Computed properties of LaScAs2Te2 (Pmn21)

This crystal was modelled from ScAsTe (Pnma) by replacing 50% of the Sc by La in an ordered pattern.

We optimised the atoms and lattice with plane-wave HSE06 in VASP, keeping the symmetry. For comparison we relaxed it with r2SCAN (VASP) and the machine-learned potential MACE-MPA-0.

Computing times, on virtual CPUs of a shared Intel Xeon server
Method | k-points | One run
HSE06 (VASP) | 2×4×2 | not given
r2SCAN (VASP) | 4×7×3 | not given
MS2 (GPAW) | 4×7×3 | 24 min on 4 CPUs
CAM-B3LYP (VASP) | 2×4×2 | not given
MACE-MPA-0 | n/a | under 1 s on 1 CPU
One run is the wall time to compute the 12-atom cell from scratch, at fixed geometry with those k-points, plus any analysis of its bands, orbitals and charges, which differs between methods. Semilocal runs correct the energies, forces and stresses of HSE06 (VASP) for a coarse k-mesh, and a single run's time leaves them out.

Spin-orbit coupling is left out of the properties listed below, though the crystal holds Te. The HSE06 k-mesh is coarse, which can put its gap about 0.05 eV off.

The crystal is orthorhombic (Pmn21). Its primitive cell in fractional coordinates:
a, b, c = 7.611, 4.028, 9.882 Å; α, β, γ = 90°, 90°, 90°
Sc 0.7308 0.25 0.6577
Sc 0.7692 0.75 0.1577
La 0.2662 0.75 0.3421
La 0.2338 0.25 0.8421
As 0.6117 0.25 0.9634
As 0.4271 0.75 0.0443
As 0.8883 0.75 0.4634
As 0.0729 0.25 0.5443
Te 0.6075 0.25 0.3464
Te 0.4429 0.75 0.6461
Te 0.8925 0.75 0.8464
Te 0.0571 0.25 0.1461

At 0 K, MACE-MPA-0 finds no imaginary vibration in a supercell of 24 atoms. Its HSE06 energy of mixing from ScAsTe and LaAsTe in the Pnma structure is +17 meV/atom.

Property | HSE06 | r2SCAN | MACE-MPA-0
Band gap (eV) | 0.57 | 0.41 | n/a
Formation energy (eV/atom) | −1.311 | −1.301 | −1.118
Volume per atom (Å³) | 25.24 | 25.73 | 25.88
Bulk modulus (GPa) | n/a | n/a | 57

In HSE06 the gap is indirect; the conduction edge is mainly La d and Sc d. CAM-B3LYP typically makes a semiconductor's gap 2.5 eV too wide. The hybrid CAM-B3LYP in the program VASP disagrees on the band gap, giving 2.80 eV. PBEsol in the program VASP disagrees on the band gap, giving 0.16 eV.